Relaxed structures: Al5P2As3

In Al5P2As3, one Al atom in 20 (site 2 of 5) was replaced by Zn or Pb. All runs used one cell of 40 atoms, in which the atoms and the lattice relaxed.

Al5P2As3 (R3m), relaxed in PBEsol (GPAW):
{"group": "R3m", "cell": {"a": 3.961, "c": 48.48}, "sites": [["Al", "3a", 0, 0, 0.0484], ["Al", "3a", 0, 0, 0.2492], ["Al", "3a", 0, 0, 0.45], ["Al", "3a", 0, 0, 0.6508], ["Al", "3a", 0, 0, 0.8516], ["As", "3a", 0, 0, 0.3993], ["As", "3a", 0, 0, 0.6001], ["As", "3a", 0, 0, 0.8009], ["P", "3a", 0, 0, 0.2002], ["P", "3a", 0, 0, 0.9995]]}

Zn substituting for Al (site 2 of 5) in Al5P2As3 (R3m), 1 in 20, spin-polarized, relaxed in PBEsol (GPAW):
{"group": "R3m", "cell": {"a": 7.894, "c": 48.719}, "sites": [["Al", "3a", 0, 0, 0.0486], ["Al", "3a", 0, 0, 0.4495], ["Al", "3a", 0, 0, 0.6508], ["Al", "3a", 0, 0, 0.8518], ["Al", "9b", 0.0001, 0.5, 0.45], ["Al", "9b", 0.0011, 0.5006, 0.6508], ["Al", "9b", 0.0024, 0.5012, 0.8515], ["Al", "9b", 0.1669, 0.3338, 0.3816], ["Al", "9b", 0.1675, 0.335, 0.5823], ["As", "3a", 0, 0, 0.3992], ["As", "3a", 0, 0, 0.6002], ["As", "3a", 0, 0, 0.8012], ["As", "9b", 0.0006, 0.5003, 0.3996], ["As", "9b", 0.1672, 0.3345, 0.1342], ["As", "9b", 0.1683, 0.3365, 0.9338], ["P", "3a", 0, 0, 0.0001], ["P", "3a", 0, 0, 0.2], ["P", "9b", 0.0005, 0.5003, 0.2003], ["P", "9b", 0.1667, 0.3334, 0.3329], ["Zn", "3a", 0, 0, 0.2476]]}

Pb substituting for Al (site 2 of 5) in Al5P2As3 (R3m), 1 in 20, spin-polarized, relaxed in PBEsol (GPAW):
{"group": "R3m", "cell": {"a": 7.959, "c": 48.802}, "sites": [["Al", "3a", 0, 0, 0.0503], ["Al", "3a", 0, 0, 0.4484], ["Al", "3a", 0, 0, 0.6509], ["Al", "3a", 0, 0, 0.8516], ["Al", "9b", 0.0015, 0.5008, 0.4501], ["Al", "9b", 0.004, 0.502, 0.6524], ["Al", "9b", 0.0042, 0.5021, 0.2485], ["Al", "9b", 0.1674, 0.3348, 0.3817], ["Al", "9b", 0.1686, 0.3372, 0.1835], ["As", "3a", 0, 0, 0.3982], ["As", "3a", 0, 0, 0.6002], ["As", "3a", 0, 0, 0.8013], ["As", "9b", 0.0023, 0.5012, 0.3997], ["As", "9b", 0.0322, 0.5161, 0.6022], ["As", "9b", 0.1682, 0.3363, 0.1332], ["P", "3a", 0, 0, 0.0019], ["P", "3a", 0, 0, 0.1951], ["P", "9b", 0.0007, 0.5003, 0.1999], ["P", "9b", 0.1672, 0.3343, 0.3329], ["Pb", "3a", 0, 0, 0.2497]]}
